Relaxed structures: Sc4SbS2

Biaxial strain was applied to Sc4SbS2 in the (001) plane. Positive strain is tensile. Indices refer to the conventional cell of the ordered crystal (Cmcm). The atoms and the rest of the lattice relaxed, so that the only stress is the imposed one.

Sc4SbS2 (Cmcm), relaxed in PBEsol:
{"group": "Cmcm", "cell": {"a": 3.775, "b": 11.931, "c": 12.264}, "sites": [["S", "8f", 0, 0.3672, 0.5586], ["Sb", "4c", 0, 0.1089, 0.75], ["Sc", "4a", 0, 0, 0], ["Sc", "4c", 0, 0.4296, 0.75], ["Sc", "8f", 0, 0.263, 0.1154]]}

Sc4SbS2 (Cmcm), relaxed in HISS:
{"group": "Cmcm", "cell": {"a": 3.788, "b": 12.115, "c": 12.29}, "sites": [["S", "8f", 0, 0.3668, 0.5581], ["Sb", "4c", 0, 0.1067, 0.75], ["Sc", "4a", 0, 0, 0], ["Sc", "4c", 0, 0.429, 0.75], ["Sc", "8f", 0, 0.2638, 0.1167]]}

Sc4SbS2 (Cmcm), relaxed in HSE06:
{"group": "Cmcm", "cell": {"a": 3.798, "b": 12.09, "c": 12.325}, "sites": [["S", "8f", 0, 0.367, 0.0584], ["Sb", "4c", 0, 0.1078, 0.25], ["Sc", "4a", 0, 0, 0], ["Sc", "4c", 0, 0.4293, 0.25], ["Sc", "8f", 0, 0.2635, 0.616]]}

Sc4SbS2 (Cmcm), -1.5% biaxial strain in the (001) plane, relaxed in r2SCAN:
{"group": "Cmcm", "cell": {"a": 3.754, "b": 11.949, "c": 12.534}, "sites": [["S", "8f", 0, 0.3664, 0.5592], ["Sb", "4c", 0, 0.1064, 0.75], ["Sc", "4a", 0, 0, 0], ["Sc", "4c", 0, 0.425, 0.75], ["Sc", "8f", 0, 0.266, 0.1159]]}

Sc4SbS2 (Cmcm), -1.5% biaxial strain in the (001) plane, relaxed in PBEsol:
{"group": "Cmcm", "cell": {"a": 3.718, "b": 11.752, "c": 12.447}, "sites": [["S", "8f", 0, 0.3664, 0.0597], ["Sb", "4c", 0, 0.1075, 0.25], ["Sc", "4a", 0, 0, 0], ["Sc", "4c", 0, 0.4245, 0.25], ["Sc", "8f", 0, 0.2663, 0.6148]]}

Sc4SbS2 (Cmcm), -1.5% biaxial strain in the (001) plane, relaxed in HISS:
{"group": "Cmcm", "cell": {"a": 3.731, "b": 11.935, "c": 12.454}, "sites": [["S", "8f", 0, 0.3663, 0.0591], ["Sb", "4c", 0, 0.1058, 0.25], ["Sc", "4a", 0, 0, 0], ["Sc", "4c", 0, 0.4249, 0.25], ["Sc", "8f", 0, 0.2663, 0.6161]]}

Sc4SbS2 (Cmcm), -1.5% biaxial strain in the (001) plane, relaxed in HSE06:
{"group": "Cmcm", "cell": {"a": 3.74, "b": 11.913, "c": 12.491}, "sites": [["S", "8f", 0, 0.3664, 0.0594], ["Sb", "4c", 0, 0.1067, 0.25], ["Sc", "4a", 0, 0, 0], ["Sc", "4c", 0, 0.425, 0.25], ["Sc", "8f", 0, 0.2662, 0.6155]]}

Sc4SbS2 (Cmcm), -3% biaxial strain in the (001) plane, relaxed in r2SCAN:
{"group": "Cmcm", "cell": {"a": 3.697, "b": 11.767, "c": 12.726}, "sites": [["S", "8f", 0, 0.3655, 0.0603], ["Sb", "4c", 0, 0.1048, 0.25], ["Sc", "4a", 0, 0, 0], ["Sc", "4c", 0, 0.4198, 0.25], ["Sc", "8f", 0, 0.2696, 0.6153]]}

Sc4SbS2 (Cmcm), -3% biaxial strain in the (001) plane, relaxed in PBEsol:
{"group": "Cmcm", "cell": {"a": 3.661, "b": 11.573, "c": 12.648}, "sites": [["S", "8f", 0, 0.3656, 0.561], ["Sb", "4c", 0, 0.1059, 0.75], ["Sc", "4a", 0, 0, 0], ["Sc", "4c", 0, 0.4189, 0.75], ["Sc", "8f", 0, 0.2702, 0.1139]]}

Sc4SbS2 (Cmcm), -3% biaxial strain in the (001) plane, relaxed in HISS:
{"group": "Cmcm", "cell": {"a": 3.674, "b": 11.753, "c": 12.645}, "sites": [["S", "8f", 0, 0.3653, 0.0603], ["Sb", "4c", 0, 0.1042, 0.25], ["Sc", "4a", 0, 0, 0], ["Sc", "4c", 0, 0.4199, 0.25], ["Sc", "8f", 0, 0.2698, 0.6156]]}

Sc4SbS2 (Cmcm), -3% biaxial strain in the (001) plane, relaxed in HSE06:
{"group": "Cmcm", "cell": {"a": 3.683, "b": 11.732, "c": 12.682}, "sites": [["S", "8f", 0, 0.3655, 0.5606], ["Sb", "4c", 0, 0.1051, 0.75], ["Sc", "4a", 0, 0, 0], ["Sc", "4c", 0, 0.4199, 0.75], ["Sc", "8f", 0, 0.2696, 0.1149]]}

Sc4SbS2 (Cmcm), -4.5% biaxial strain in the (001) plane, relaxed in r2SCAN:
{"group": "Cmcm", "cell": {"a": 3.64, "b": 11.585, "c": 12.933}, "sites": [["S", "8f", 0, 0.3646, 0.5616], ["Sb", "4c", 0, 0.1032, 0.75], ["Sc", "4a", 0, 0, 0], ["Sc", "4c", 0, 0.4144, 0.75], ["Sc", "8f", 0, 0.2736, 0.1144]]}

Sc4SbS2 (Cmcm), -4.5% biaxial strain in the (001) plane, relaxed in PBEsol:
{"group": "Cmcm", "cell": {"a": 3.605, "b": 11.394, "c": 12.861}, "sites": [["S", "8f", 0, 0.3647, 0.5624], ["Sb", "4c", 0, 0.1044, 0.75], ["Sc", "4a", 0, 0, 0], ["Sc", "4c", 0, 0.4131, 0.75], ["Sc", "8f", 0, 0.2744, 0.1128]]}

Sc4SbS2 (Cmcm), -4.5% biaxial strain in the (001) plane, relaxed in HISS:
{"group": "Cmcm", "cell": {"a": 3.618, "b": 11.572, "c": 12.858}, "sites": [["S", "8f", 0, 0.3642, 0.0615], ["Sb", "4c", 0, 0.102, 0.25], ["Sc", "4a", 0, 0, 0], ["Sc", "4c", 0, 0.4142, 0.25], ["Sc", "8f", 0, 0.2741, 0.6151]]}

Sc4SbS2 (Cmcm), -4.5% biaxial strain in the (001) plane, relaxed in HSE06:
{"group": "Cmcm", "cell": {"a": 3.626, "b": 11.55, "c": 12.891}, "sites": [["S", "8f", 0, 0.3646, 0.5618], ["Sb", "4c", 0, 0.1032, 0.75], ["Sc", "4a", 0, 0, 0], ["Sc", "4c", 0, 0.4143, 0.75], ["Sc", "8f", 0, 0.2737, 0.1141]]}

Sc4SbS2 (Cmcm), -4.5% biaxial strain in the (001) plane, other dimensions held, relaxed in r2SCAN:
{"group": "Cmcm", "cell": {"a": 3.64, "b": 11.585, "c": 12.363}, "sites": [["S", "8f", 0, 0.3656, 0.5596], ["Sb", "4c", 0, 0.1042, 0.75], ["Sc", "4a", 0, 0, 0], ["Sc", "4c", 0, 0.4209, 0.75], ["Sc", "8f", 0, 0.2687, 0.1162]]}

Sc4SbS2 (Cmcm), -4.5% biaxial strain in the (001) plane, other dimensions held, relaxed in PBEsol:
{"group": "Cmcm", "cell": {"a": 3.605, "b": 11.394, "c": 12.264}, "sites": [["S", "8f", 0, 0.3656, 0.5601], ["Sb", "4c", 0, 0.1049, 0.75], ["Sc", "4a", 0, 0, 0], ["Sc", "4c", 0, 0.4202, 0.75], ["Sc", "8f", 0, 0.2691, 0.1153]]}

Sc4SbS2 (Cmcm), -4.5% biaxial strain in the (001) plane, other dimensions held, relaxed in HISS:
{"group": "Cmcm", "cell": {"a": 3.618, "b": 11.572, "c": 12.291}, "sites": [["S", "8f", 0, 0.3656, 0.0596], ["Sb", "4c", 0, 0.104, 0.25], ["Sc", "4a", 0, 0, 0], ["Sc", "4c", 0, 0.4211, 0.25], ["Sc", "8f", 0, 0.2688, 0.6163]]}

Sc4SbS2 (Cmcm), -4.5% biaxial strain in the (001) plane, other dimensions held, relaxed in HSE06:
{"group": "Cmcm", "cell": {"a": 3.626, "b": 11.55, "c": 12.323}, "sites": [["S", "8f", 0, 0.3657, 0.5599], ["Sb", "4c", 0, 0.1046, 0.75], ["Sc", "4a", 0, 0, 0], ["Sc", "4c", 0, 0.4211, 0.75], ["Sc", "8f", 0, 0.2687, 0.1158]]}
